Relaxed structures: GaAlS3

One point defect at a time was put into GaAlS3: Al vacancy (4-fold site); Al interstitial. The perfect cell has 30 atoms. Its lattice was held, and the atoms relaxed.

GaAlS3 (P1), relaxed in r2SCAN (VASP):
30
Lattice="1.6448 3.6227 -6.8002 -7.7247 -1.8113 -0.105 -1.6448 7.2453 6.8002" pbc="T T T"
Ga -0.026 3.624 -5.497
S 1.194 5.435 -4.974
Ga -4.102 3.619 -4.762
S -1.727 3.623 -3.868
S -4.344 1.811 -3.016
S -4.344 5.433 -3.016
Al -1.959 1.812 -2.216
Al -1.959 5.435 -2.216
S 0.394 1.813 -1.628
S 0.394 5.435 -1.628
S 0.394 9.058 -1.628
Al -6.054 1.813 -1.473
Al -6.054 5.435 -1.473
S -2.529 0.001 -0.788
S -2.529 3.623 -0.788
S -2.529 7.246 -0.788
S -5.167 1.809 0.602
S -5.167 5.432 0.602
S -5.167 9.055 0.602
Ga -1.671 3.624 1.303
Ga -1.671 7.246 1.303
S -0.451 5.435 1.826
S -0.451 9.058 1.826
Ga -5.747 3.619 2.038
Ga -5.747 7.242 2.038
S -3.371 3.623 2.932
S -3.371 7.246 2.932
S -5.988 5.433 3.784
Al -3.604 5.435 4.584
Al -7.698 5.435 5.327

GaAlS3 (started in P1), relaxed in PBEsol (GPAW) (doubtful: it relaxed to a cell whose proportions differ from the given one's by over 8%):
{"group": "Cm", "cell": {"a": 15.291, "b": 3.623, "c": 7.0, "beta": 102.98}, "sites": [["Al", "2a", 0.1623, 0.5, 0.3263], ["Al", "2a", 0.4128, 0.5, 0.2061], ["Ga", "2a", 0.0876, 0, 0.8124], ["Ga", "2a", 0.339, 0, 0.6981], ["S", "2a", 0.0009, 0.5, 0.2186], ["S", "2a", 0.1715, 0, 0.5653], ["S", "2a", 0.18, 0, 0.1165], ["S", "2a", 0.3183, 0.5, 0.9058], ["S", "2a", 0.3285, 0.5, 0.4403], ["S", "2a", 0.4991, 0, 0.7106]]}

A neutral Al vacancy (4-fold site) in GaAlS3 (P1), 30-atom cell, spin-polarized, relaxed in r2SCAN (VASP):
29
Lattice="1.6448 3.6227 -6.8002 -7.7247 -1.8113 -0.105 -1.6448 7.2453 6.8002" pbc="T T T"
Ga -0.021 3.646 -5.356
Ga -3.835 3.474 -4.733
S -6.664 3.735 -4.466
S -1.68 3.638 -3.813
S -4.234 1.845 -3.054
S -4.287 5.508 -2.902
S 0.511 5.437 -2.321
Al -1.951 1.769 -2.224
Al -2.006 5.476 -2.188
S 0.397 1.921 -1.851
Al -6.042 5.466 -1.51
S -2.447 0.042 -0.657
S -2.422 3.6 -0.745
S -2.443 7.277 -0.731
S -5.311 8.959 0.519
S -5.543 1.565 0.588
S -5.338 5.357 0.608
S -8.067 3.631 1.317
Ga -1.774 3.728 1.41
Ga -1.648 7.259 1.38
Ga -5.699 3.387 1.943
S -8.197 7.265 1.957
Ga -5.696 7.278 2.178
S -3.473 3.677 2.928
S -3.348 7.186 2.928
S -5.967 5.498 3.842
Al -3.637 5.463 4.648
S -1.242 5.442 4.981
Al -7.767 5.509 5.237

A neutral Al vacancy (4-fold site) in GaAlS3 (P1), 30-atom cell, spin-polarized, relaxed in PBEsol (GPAW) (doubtful: it relaxed to a cell whose proportions differ from the given one's by over 8%):
29
Lattice="1.6468 3.6227 -6.8038 -7.6449 -1.8114 -0.0835 -1.6468 7.2455 6.8038" pbc="T T T"
Ga 0.001 3.641 -5.382
Ga -3.838 3.493 -4.666
S -6.55 3.735 -4.439
S -1.643 3.631 -3.784
S -4.199 1.8 -3.019
S -4.245 5.461 -2.912
S 0.537 5.398 -2.294
Al -1.902 1.76 -2.195
Al -1.96 5.46 -2.175
S 0.398 1.98 -1.711
Al -5.98 5.461 -1.467
S -2.511 3.589 -0.754
S -2.508 7.27 -0.75
S -2.519 0.029 -0.672
S -5.174 8.99 0.543
S -5.473 1.6 0.612
S -5.193 5.381 0.629
S -7.921 3.634 1.129
Ga -1.749 3.725 1.387
Ga -1.631 7.265 1.353
Ga -5.671 3.449 2.035
S -8.092 7.264 2.001
Ga -5.628 7.283 2.15
S -3.42 3.674 2.965
S -3.299 7.185 2.958
S -5.944 5.445 3.81
Al -3.631 5.458 4.657
S -1.239 5.445 4.924
Al -7.717 5.534 5.287

A neutral Al interstitial in GaAlS3 (P1), 30-atom cell, relaxed in r2SCAN (VASP):
31
Lattice="1.6448 3.6227 -6.8002 -7.7247 -1.8113 -0.105 -1.6448 7.2453 6.8002" pbc="T T T"
Ga -0.303 3.608 -5.341
Ga -4.165 3.614 -4.743
S -1.884 3.621 -3.807
S -4.522 1.679 -2.955
S -4.408 5.428 -2.992
Al -2.164 1.832 -2.282
Al -2.097 5.476 -2.15
S 0.342 5.485 -1.98
S 0.369 1.942 -1.803
Al -6.19 5.509 -1.625
Al -6.128 1.975 -1.362
S -2.233 0.011 -0.843
S -2.64 3.62 -0.812
S -2.314 7.26 -0.68
S -5.219 9.32 0.261
S -5.487 5.509 0.465
S -5.152 1.86 0.599
Ga -4.189 7.333 0.612
Ga -1.738 3.584 1.264
S -0.379 5.346 1.346
S -0.362 9.301 1.264
S -0.476 1.712 1.491
Ga -5.836 3.57 2.122
Ga -1.088 6.901 2.818
S -3.415 7.28 2.831
S -3.383 3.575 2.883
Al -7.325 6.952 3.257
S -5.981 5.255 3.857
Al -3.76 5.341 4.477
S -1.359 5.544 4.845
Al -9.045 5.465 6.361

A neutral Al interstitial in GaAlS3 (P1), 30-atom cell, relaxed in PBEsol (GPAW):
31
Lattice="1.6468 3.6227 -6.8038 -7.6449 -1.8114 -0.0835 -1.6468 7.2455 6.8038" pbc="T T T"
Ga -0.29 3.561 -5.328
Ga -4.119 3.599 -4.709
S -1.864 3.635 -3.761
S -4.366 5.413 -2.97
S -4.465 1.718 -2.936
Al -2.12 1.838 -2.263
Al -2.081 5.478 -2.11
S 0.34 5.474 -2.065
S 0.367 1.943 -1.844
Al -6.145 5.503 -1.586
Al -6.072 1.986 -1.305
S -2.212 0.005 -0.837
S -2.686 3.617 -0.8
S -2.24 7.268 -0.642
S -5.134 9.375 0.255
S -5.477 5.503 0.525
S -5.04 1.829 0.635
Ga -4.157 7.345 0.618
S -0.314 9.257 1.226
Ga -1.737 3.585 1.274
S -0.347 5.352 1.255
S -0.454 1.692 1.45
Ga -5.775 3.554 2.155
Ga -1.075 6.923 2.774
S -3.369 3.572 2.921
S -3.432 7.279 2.865
Al -7.204 6.989 3.261
S -5.978 5.227 3.933
Al -3.734 5.346 4.492
S -1.348 5.557 4.818
Al -8.973 5.486 6.361
